Relaxed structures: LaYRu2Si2

The amount of Sr in LaYRu2Si2 was varied, by putting it in place of one La atom in cells of 48 and 24 atoms. In each cell the atoms and the lattice relaxed.

LaYRu2Si2 (P4mm), relaxed in LDA (VASP):
{"group": "P4mm", "cell": {"a": 4.166, "c": 6.712}, "sites": [["La", "1a", 0, 0, 0.0001], ["Ru", "2c", 0, 0.5, 0.6636], ["Si", "1a", 0, 0, 0.4879], ["Si", "1b", 0.5, 0.5, 0.8444], ["Y", "1b", 0.5, 0.5, 0.3602]]}

LaYRu2Si2 (P4mm), relaxed in HSE06 (our DFT code):
{"group": "P4mm", "cell": {"a": 4.221, "c": 6.831}, "sites": [["La", "1a", 0, 0, 0.9973], ["Ru", "2c", 0, 0.5, 0.6618], ["Si", "1a", 0, 0, 0.4953], ["Si", "1b", 0.5, 0.5, 0.8362], ["Y", "1b", 0.5, 0.5, 0.3674]]}

Sr substituting for La in LaYRu2Si2 (P4mm), 12.5% Sr, relaxed in r2SCAN (our DFT code):
{"group": "I4mm", "cell": {"a": 11.965, "c": 13.767}, "sites": [["La", "2a", 0, 0, 0.4989], ["La", "4b", 0, 0.5, 0.4988], ["La", "8c", 0.2499, 0.2499, 0.9973], ["Ru", "8c", 0.125, 0.125, 0.8306], ["Ru", "8c", 0.1251, 0.1251, 0.3314], ["Ru", "16e", 0.1249, 0.3751, 0.3313], ["Si", "2a", 0, 0, 0.2478], ["Si", "2a", 0, 0, 0.7475], ["Si", "4b", 0, 0.5, 0.2457], ["Si", "8c", 0.2498, 0.2498, 0.746], ["Si", "8d", 0, 0.2498, 0.4189], ["Si", "8d", 0, 0.2501, 0.9177], ["Sr", "2a", 0, 0, 0.006], ["Y", "8d", 0, 0.251, 0.6834], ["Y", "8d", 0, 0.2522, 0.1845]]}

Sr substituting for La in LaYRu2Si2 (P4mm), 12.5% Sr, relaxed in PBEsol (our DFT code):
{"group": "I4mm", "cell": {"a": 11.85, "c": 13.597}, "sites": [["La", "2a", 0, 0, 0.5001], ["La", "4b", 0, 0.5, 0.4997], ["La", "8c", 0.2497, 0.2497, 0.9985], ["Ru", "8c", 0.1249, 0.1249, 0.8307], ["Ru", "8c", 0.1251, 0.1251, 0.3324], ["Ru", "16e", 0.1249, 0.3751, 0.3317], ["Si", "2a", 0, 0, 0.2472], ["Si", "2a", 0, 0, 0.7455], ["Si", "4b", 0, 0.5, 0.2441], ["Si", "8c", 0.25, 0.25, 0.7447], ["Si", "8d", 0, 0.2499, 0.9199], ["Si", "8d", 0, 0.2501, 0.4214], ["Sr", "2a", 0, 0, 0.007], ["Y", "8d", 0, 0.2511, 0.6804], ["Y", "8d", 0, 0.2523, 0.1817]]}

Sr substituting for La in LaYRu2Si2 (P4mm), 12.5% Sr, relaxed in HSE06 (our DFT code):
{"group": "I4mm", "cell": {"a": 11.938, "c": 13.718}, "sites": [["La", "2a", 0, 0, 0.4994], ["La", "4b", 0, 0.5, 0.4989], ["La", "8c", 0.2499, 0.2499, 0.4972], ["Ru", "8c", 0.125, 0.125, 0.3309], ["Ru", "8c", 0.1251, 0.1251, 0.8307], ["Ru", "16e", 0.1248, 0.375, 0.3307], ["Si", "2a", 0, 0, 0.2496], ["Si", "2a", 0, 0, 0.7506], ["Si", "4b", 0, 0.5, 0.247], ["Si", "8c", 0.2498, 0.2498, 0.7474], ["Si", "8d", 0, 0.2497, 0.4178], ["Si", "8d", 0, 0.2507, 0.9166], ["Sr", "2a", 0, 0, 0.0061], ["Y", "8d", 0, 0.251, 0.6839], ["Y", "8d", 0, 0.2522, 0.1847]]}

Sr substituting for La in LaYRu2Si2 (P4mm), 25% Sr, relaxed in r2SCAN (our DFT code):
{"group": "I4mm", "cell": {"a": 8.465, "c": 13.807}, "sites": [["La", "2a", 0, 0, 0.4995], ["La", "4b", 0, 0.5, 0.4961], ["Ru", "8d", 0, 0.2497, 0.3301], ["Ru", "8d", 0, 0.2501, 0.8317], ["Si", "2a", 0, 0, 0.2458], ["Si", "2a", 0, 0, 0.7492], ["Si", "4b", 0, 0.5, 0.2459], ["Si", "8c", 0.2486, 0.2486, 0.4175], ["Sr", "2a", 0, 0, 0.0055], ["Y", "8c", 0.2486, 0.2486, 0.6846]]}

Sr substituting for La in LaYRu2Si2 (P4mm), 25% Sr, relaxed in PBEsol (our DFT code):
{"group": "I4mm", "cell": {"a": 8.386, "c": 13.62}, "sites": [["La", "2a", 0, 0, 0.5006], ["La", "4b", 0, 0.5, 0.4973], ["Ru", "8d", 0, 0.2497, 0.3307], ["Ru", "8d", 0, 0.2501, 0.8319], ["Si", "2a", 0, 0, 0.2448], ["Si", "2a", 0, 0, 0.7471], ["Si", "4b", 0, 0.5, 0.2444], ["Si", "8c", 0.2488, 0.2488, 0.42], ["Sr", "2a", 0, 0, 0.0064], ["Y", "8c", 0.2487, 0.2487, 0.6817]]}

Sr substituting for La in LaYRu2Si2 (P4mm), 25% Sr, relaxed in LDA (VASP):
{"group": "I4mm", "cell": {"a": 8.343, "c": 13.465}, "sites": [["La", "2a", 0, 0, 0.5012], ["La", "4b", 0, 0.5, 0.4978], ["Ru", "8d", 0, 0.2497, 0.3307], ["Ru", "8d", 0, 0.2501, 0.8317], ["Si", "2a", 0, 0, 0.2441], ["Si", "2a", 0, 0, 0.7462], ["Si", "4b", 0, 0.5, 0.2436], ["Si", "8c", 0.249, 0.249, 0.421], ["Sr", "2a", 0, 0, 0.0067], ["Y", "8c", 0.2489, 0.2489, 0.6812]]}

Sr substituting for La in LaYRu2Si2 (P4mm), 25% Sr, relaxed in HSE06 (our DFT code):
{"group": "I4mm", "cell": {"a": 8.445, "c": 13.768}, "sites": [["La", "2a", 0, 0, 0.4995], ["La", "4b", 0, 0.5, 0.4959], ["Ru", "8d", 0, 0.2499, 0.3293], ["Ru", "8d", 0, 0.2502, 0.8317], ["Si", "2a", 0, 0, 0.2474], ["Si", "2a", 0, 0, 0.7523], ["Si", "4b", 0, 0.5, 0.2471], ["Si", "8c", 0.2478, 0.2478, 0.4163], ["Sr", "2a", 0, 0, 0.0057], ["Y", "8c", 0.2487, 0.2487, 0.6849]]}
